Relaxed structures: Bi3SbSeTe5

In Bi3SbSeTe5, a fraction x of the Se atoms was replaced by S. Every composition used one cell of 20 atoms with 2 of these sites, and the atoms and the lattice relaxed.

Bi3SbSTe5 (P1), relaxed in PBE+D3(BJ):
20
Lattice="-0.8834 4.2918 7.3585 0.8842 4.2977 -7.3618 -10.1887 -2.1483 0.0514" pbc="T T T"
Te -9.301 2.149 -7.239
Sb -1.495 4.297 -5.139
Te -5.798 2.149 -4.383
Te -3.419 4.295 -2.892
Bi -7.886 2.145 -2.098
Bi -1.765 2.148 -1.475
Bi -1.764 6.443 -1.476
S -6.621 0 -0.79
S -6.621 4.295 -0.791
Te -10.185 2.146 0.122
Te -3.878 2.147 0.791
Te -3.878 6.442 0.789
Bi -8.188 -0.002 1.432
Bi -8.187 4.293 1.43
Sb -2.379 4.295 2.221
Te -6.682 2.146 2.977
Te -10.568 -0.001 3.688
Te -10.568 4.294 3.687
Te -4.303 4.292 4.468
Bi -8.77 2.142 5.262
